Orthorhombic MgSn7O8 from first principles

The starting structure is that of SnO (P4/nmm), with 1/8 of the Sn replaced by Mg in one ordered arrangement.

The geometry is from rev-vdW-DF2 (VASP, 520 eV cutoff) under symmetry constraints. Single-point runs followed with the hybrid HSE06+D3(BJ) (VASP). Values from the machine-learned potential SevenNet-0+D3(BJ) follow a separate relaxation.

Computing times, on virtual CPUs of a shared AMD EPYC server
Method | k-points | One run
rev-vdW-DF2 (VASP) | 4×5×5 | 5 min on 12 CPUs
r2SCAN+D3(BJ) (VASP) | 4×5×5 | 4.5 min on 16 CPUs
rMS-RPBEl (VASP) | 4×5×5 | 4.4 min on 12 CPUs
sX-LDA (VASP) | 2×3×3 | 17 min on 16 CPUs
HSE06+D3(BJ) (VASP) | 2×3×3 | 12 min on 16 CPUs
SevenNet-0+D3(BJ) | n/a | under 1 s on 1 CPU
One run is the wall time to compute the 16-atom cell from scratch, at fixed geometry with those k-points, plus any analysis of its bands, orbitals and charges, which differs between methods. Semilocal runs correct the energies, forces and stresses of HSE06+D3(BJ) (VASP) for a coarse k-mesh, and a single run's time leaves them out.

The HSE06+D3(BJ) k-mesh is coarse, which can put its gap about 0.05 eV off.

{"space_group": "Amm2 (No. 38)", "abc_angstrom": [7.725, 7.636, 9.632], "angles": [90, 90, 90], "sites": [["O", "4c", 0.2518, 0, 0.2526], ["O", "4d", 0, 0.2544, 0.245], ["O", "4e", 0.5, 0.2537, 0.249], ["O", "4c", 0.2516, 0, 0.738], ["Mg", "2a", 0, 0, 0.1951], ["Sn", "8f", 0.2498, 0.2556, 0.3654], ["Sn", "2a", 0, 0, 0.6215], ["Sn", "2b", 0.5, 0, 0.6218], ["Sn", "2b", 0.5, 0, 0.131]]}

Mg has 4 O at 2.00 to 2.02 Å; Sn has 4 O at 2.22 to 2.25 Å.

At 0 K, SevenNet-0+D3(BJ) finds no imaginary vibration in a supercell of 64 atoms.

Property | rev-vdW-DF2 | HSE06+D3(BJ) | SevenNet-0+D3(BJ)
Band gap (eV) | 0.90 | 1.40 | n/a
Formation energy (eV/atom) | −1.573 | n/a | −1.502
Volume per atom (Å³) | 17.76 | n/a | 17.17
Bulk modulus (GPa) | n/a | n/a | 26
Harmonic-mean electron mass (m_e) | 0.460 | 0.432 | n/a
Harmonic-mean hole mass (m_e) | 2.19 | 2.88 | n/a

In rev-vdW-DF2 the gap is indirect; the valence edge is mainly O p and Sn s; the conduction edge is mainly Sn p.